Ag5PS4I2 (Amm2)

The starting structure is that of Ag5PS4Cl2 (Amm2), with Cl replaced by I.

The geometry is from PBEsol (our DFT code, 420 eV cutoff) under symmetry constraints. Single-point runs followed with the hybrid HSE06@PBE (GPAW). Values from the machine-learned potential PET-OMat-S follow a separate relaxation.

Computing times, on virtual CPUs of a shared Intel Xeon (Granite Rapids) server
Method | k-points | One run
PBEsol (our DFT code) | 3×4×4 | 1.9 min on 1 CPU
r2SCAN+D3(BJ) (our DFT code) | 3×4×4 | 62 s on 1 CPU
HSE06@PBE (GPAW) | 2×2×2 | not given
PET-OMat-S | n/a | under 1 s on 1 CPU
One run is the wall time to compute the 12-atom cell from scratch, at fixed geometry with those k-points, plus any analysis of its bands, orbitals and charges, which differs between methods.

The HSE06@PBE k-mesh misses a band edge, which was reached by a step of 0.30 eV along the PBEsol bands. Spin-orbit coupling is left out of the properties listed below, though the crystal holds I. The formation energy's elemental references include the I2 molecule, orthorhombic P and the S8 molecule. In PBEsol, the valence edge lies off the points of symmetry and was only roughly located, which at times puts the hole mass 10% or more off.

data_Ag5PS4I2
_symmetry_space_group_name_H-M 'Amm2'
_symmetry_Int_Tables_number 38
_cell_length_a 7.435
_cell_length_b 11.207
_cell_length_c 6.619
_cell_angle_alpha 90
_cell_angle_beta 90
_cell_angle_gamma 90
loop_
_atom_site_label
_atom_site_fract_x
_atom_site_fract_y
_atom_site_fract_z
P1 0 0 0.5323
S1 0.2259 0 0.3451
S2 0 0.3553 0.2286
Ag1 0.2026 0.1882 0.1444
Ag2 0.5 0 0.5649
I1 0.5 0.3294 0.3858

P has 4 S at 2.08 to 2.09 Å.

Property | Method and value
Band gap (eV) | PBEsol gives 0.96, HSE06@PBE gives 2.08
Formation energy (eV/atom) | PBEsol gives −0.223, PET-OMat-S gives −0.214
Volume per atom (Å³) | PBEsol gives 22.98, PET-OMat-S gives 24.92
Bulk modulus (GPa) | PET-OMat-S gives 32
Harmonic-mean electron mass (m_e) | PBEsol gives 0.189
Harmonic-mean hole mass (m_e) | PBEsol gives 0.90

In PBEsol the gap is indirect; the valence edge is mainly I p and Ag d; the conduction edge is mainly Ag s and S s.

At 0 K, PBEsol finds a vibration that is very soft or unstable.